Relaxed structures: ZrTi3O8

In ZrTi3O8, every Ti atom was replaced by Si, Ge or Hf. Each began in the structure of ZrTi3O8, and the atoms and the lattice relaxed within its symmetry.

ZrTi3O8 (P2/m), relaxed in LDA (VASP):
{"group": "P2/m", "cell": {"a": 4.61, "b": 3.01, "c": 9.244, "beta": 90.14}, "sites": [["O", "2m", 0.1882, 0, 0.6645], ["O", "2m", 0.196, 0, 0.1455], ["O", "2n", 0.2878, 0.5, 0.3944], ["O", "2n", 0.3077, 0.5, 0.9042], ["Ti", "1d", 0.5, 0, 0], ["Ti", "2n", 0.0015, 0.5, 0.7597], ["Zr", "1g", 0.5, 0, 0.5]]}

ZrSi3O8 (P2/m), relaxed in LDA (VASP):
{"group": "P2/m", "cell": {"a": 4.308, "b": 2.801, "c": 8.81, "beta": 90.1}, "sites": [["O", "2m", 0.1878, 0, 0.6815], ["O", "2m", 0.1942, 0, 0.1375], ["O", "2n", 0.2672, 0.5, 0.3808], ["O", "2n", 0.3111, 0.5, 0.9082], ["Si", "1d", 0.5, 0, 0], ["Si", "2n", 0.004, 0.5, 0.7719], ["Zr", "1g", 0.5, 0, 0.5]]}

ZrSi3O8 (P2/m), relaxed in PBE (SIESTA):
{"group": "P2/m", "cell": {"a": 4.382, "b": 2.848, "c": 8.942, "beta": 90.23}, "sites": [["O", "2m", 0.1867, 0, 0.681], ["O", "2m", 0.1941, 0, 0.1383], ["O", "2n", 0.2696, 0.5, 0.3824], ["O", "2n", 0.3116, 0.5, 0.9082], ["Si", "1d", 0.5, 0, 0], ["Si", "2n", 0.0031, 0.5, 0.7712], ["Zr", "1g", 0.5, 0, 0.5]]}

ZrGe3O8 (P2/m), relaxed in LDA (VASP):
{"group": "P2/m", "cell": {"a": 4.491, "b": 2.961, "c": 9.048, "beta": 90.3}, "sites": [["Ge", "1d", 0.5, 0, 0], ["Ge", "2n", 0.0002, 0.5, 0.7649], ["O", "2m", 0.1868, 0, 0.6709], ["O", "2m", 0.1937, 0, 0.1416], ["O", "2n", 0.2828, 0.5, 0.3896], ["O", "2n", 0.3112, 0.5, 0.9054], ["Zr", "1g", 0.5, 0, 0.5]]}

ZrGe3O8 (P2/m), relaxed in PBE (SIESTA):
{"group": "P2/m", "cell": {"a": 4.611, "b": 3.035, "c": 9.253, "beta": 90.41}, "sites": [["Ge", "1d", 0.5, 0, 0], ["Ge", "2n", 0.0012, 0.5, 0.237], ["O", "2m", 0.186, 0, 0.6686], ["O", "2m", 0.1929, 0, 0.1433], ["O", "2n", 0.2879, 0.5, 0.3926], ["O", "2n", 0.3126, 0.5, 0.905], ["Zr", "1g", 0.5, 0, 0.5]]}

ZrHf3O8 (P2/m), relaxed in LDA (VASP):
{"group": "P2/m", "cell": {"a": 4.787, "b": 3.192, "c": 9.576, "beta": 90.06}, "sites": [["Hf", "1d", 0.5, 0, 0], ["Hf", "2n", 0, 0.5, 0.2485], ["O", "2m", 0.1931, 0, 0.6545], ["O", "2m", 0.195, 0, 0.1515], ["O", "2n", 0.3029, 0.5, 0.4015], ["O", "2n", 0.3056, 0.5, 0.9029], ["Zr", "1g", 0.5, 0, 0.5]]}

ZrHf3O8 (P2/m), held on the lattice of ZrTi3O8, relaxed in LDA (VASP):
{"group": "P2/m", "cell": {"a": 4.61, "b": 3.01, "c": 9.244, "beta": 90.14}, "sites": [["Hf", "1d", 0.5, 0, 0], ["Hf", "2n", 0.0007, 0.5, 0.2487], ["O", "2m", 0.245, 0, 0.6784], ["O", "2m", 0.2484, 0, 0.1766], ["O", "2n", 0.249, 0.5, 0.4268], ["O", "2n", 0.2529, 0.5, 0.9275], ["Zr", "1g", 0.5, 0, 0.5]]}
